Magnetic moments of RbNi4In2 (I4/mcm)

The starting structure is that of RbAu4In2 (I4/mcm), with Au replaced by Ni.

VASP relaxed the atoms and the lattice in PBE, with PBE PAW potentials (Ni_pv, Rb_sv, In_d), a 520 eV cutoff, Gaussian smearing of 0.1 eV and 5×5×5 k-points along the computed cell's own vectors. The spins are collinear and spin–orbit coupling is left out, so no moment has an orbital part. An atom's moment is the part within a sphere round it, so the atoms' moments needn't add up to the cell's.

Computing times, on virtual CPUs of a shared Intel Xeon server
Method | k-points | Work | Runs | Total CPU time
PBE (VASP) | 5×5×5 | 1 cell of 14 atoms, relaxed | 5 | 5.7 h
A total includes any relaxation, mostly from another method's geometry, and further runs for band edges, spin states, other properties or references, whose cells and meshes can differ.

The PBE formation energy is against the pure elements, each relaxed by the same method, and has no fitted corrections. In a test on known compounds, such values lay typically 0.05 eV per atom from measured enthalpies, and over 0.18 in one case of ten.

Property | Method and value
Net spin moment of the 14-atom cell | PBE gives 0.00 μB
Formation energy | PBE gives 0.066 eV/atom
Volume | PBE gives 18.71 Å³ per atom

In PBE the state given has no atom with a moment of 0.1 μB or more, and no gap or one of under 0.1 eV. Its spins started with sizes of 1.5 μB on Ni. The crystal was first relaxed from a start with parallel spins, and two other patterns of signs were then tried at that geometry. Both ended with much the same moments as the first. An order that wasn't tried may lie lower. The relaxation kept the symmetry of the atoms and their starting spins. Any distortions of under 0.02 Å were then averaged out.

As the formation energy is positive, the crystal is unstable against its elements in this method.

The crystal is tetragonal (I4/mcm). Its 14-atom cell in fractional coordinates:
a, b, c = 6.988, 6.988, 6.988 Å; α, β, γ = 107.74°, 107.74°, 112.99°
Ni 0.4613 0.7337 0.5
Ni 0.9613 0.4613 0.7276
Ni 0.2337 0.9613 0.5
Ni 0.7337 0.2337 0.2724
Ni 0.0387 0.5387 0.2724
Ni 0.7663 0.0387 0.5
Ni 0.5387 0.2663 0.5
Ni 0.2663 0.7663 0.7276
Rb 0.75 0.75 0
Rb 0.25 0.25 0
In 0.3224 0.8224 0.1448
In 0.1776 0.3224 0.5
In 0.8224 0.6776 0.5
In 0.6776 0.1776 0.8552

Spin moments in μB, in the same order of atoms:
PBE: 0.00 0.00 0.00 0.00 0.00 0.00 0.00 0.00 0.00 0.00 0.00 0.00 0.00 0.00